Relaxed structures: Nb3Pt

In Nb3Pt, one Pt atom in 8 was replaced by Pd or Au. All runs used one cell of 32 atoms, in which the atoms and the lattice relaxed.

Pd substituting for Pt in Nb3Pt (Pm-3n), 1 in 8, relaxed in PBEsol (Quantum ESPRESSO):
{"group": "Im-3", "cell": {"a": 10.255}, "sites": [["Nb", "24g", 0, 0.1252, 0.2505], ["Nb", "24g", 0, 0.3748, 0.2502], ["Pd", "2a", 0, 0, 0], ["Pt", "6b", 0, 0, 0.5], ["Pt", "8c", 0.25, 0.25, 0.25]]}

Au substituting for Pt in Nb3Pt (Pm-3n), 1 in 8, relaxed in PBEsol (Quantum ESPRESSO):
{"group": "Im-3", "cell": {"a": 10.266}, "sites": [["Au", "2a", 0, 0, 0], ["Nb", "24g", 0, 0.1261, 0.2517], ["Nb", "24g", 0, 0.375, 0.2505], ["Pt", "6b", 0, 0, 0.5], ["Pt", "8c", 0.25, 0.25, 0.25]]}
